Orthorhombic Pr2Ni17Si9 from first principles

The starting structure is that of Ce2Ni17Si9 (Fmmm), with Ce replaced by Pr.

VASP relaxed the atoms and the lattice in PBE, with PBE PAW potentials (Si, Ni_pv, Pr_3), a 520 eV cutoff, Gaussian smearing of 0.1 eV and 4×4×4 k-points along the computed cell's own vectors. The spins are collinear and spin–orbit coupling is left out, so no moment has an orbital part. An atom's moment is the part within a sphere round it, so the atoms' moments needn't add up to the cell's.

Computing times, on virtual CPUs of a shared Intel Xeon server
Method | k-points | Work | Runs | Total CPU time
PBE (VASP) | 4×4×4 | 1 cell of 28 atoms, relaxed | 2 | 2.6 h
A total includes any relaxation, mostly from another method's geometry, and further runs for band edges, spin states, other properties or references, whose cells and meshes can differ.

The 4f electrons of Pr are frozen in the core, as in Pr³⁺, so no computed moment includes theirs. By Hund's rules the free ion has 3.2 μB, from spin and orbit together, and a crystal's field can lower that. The PBE formation energy is against the pure elements, each relaxed by the same method, and has no fitted corrections. In a test on known compounds, such values lay typically 0.05 eV per atom from measured enthalpies, and over 0.18 in one case of ten. It doesn't show whether the crystal is stable against other compounds.

Net spin moment of the 28-atom cell, without the 4f electrons of Pr: PBE gives 0.00 μB
Formation energy: PBE gives −0.594 eV/atom
Volume: PBE gives 12.56 Å³ per atom

In PBE the state given has no atom with a moment of 0.1 μB or more, and no gap or one of under 0.1 eV. Its spins started with sizes of 1.5 μB on Ni. The crystal was relaxed from a start with parallel spins. No antiparallel start was tried, and one might keep its moments. The relaxation kept the symmetry of the atoms and their starting spins. Any distortions of under 0.02 Å were then averaged out.

The crystal is orthorhombic, Fmmm (No. 69), with a = 10.893 Å, b = 11.292 Å, c = 11.440 Å. These and the sites are of the conventional cell, and the computed one has 28 atoms.

Element | Site | Position | Spin moment in PBE, without the 4f electrons of Pr (μB)
Si | 16m | 0, 0.1807, 0.1225 | 0.00
Si | 16n | 0.3263, 0, 0.1173 | 0.00
Si | 4a | 0, 0, 0 | 0.00
Ni | 16o | 0.1724, 0.1134, 0 | 0.00
Ni | 16o | 0.1160, 0.3196, 0 | 0.00
Ni | 16m | 0, 0.1252, 0.3165 | 0.00
Ni | 16n | 0.1260, 0, 0.1838 | 0.00
Ni | 4b | 0, 0, 1/2 | 0.00
Pr | 8f | 1/4, 1/4, 1/4 | 0.00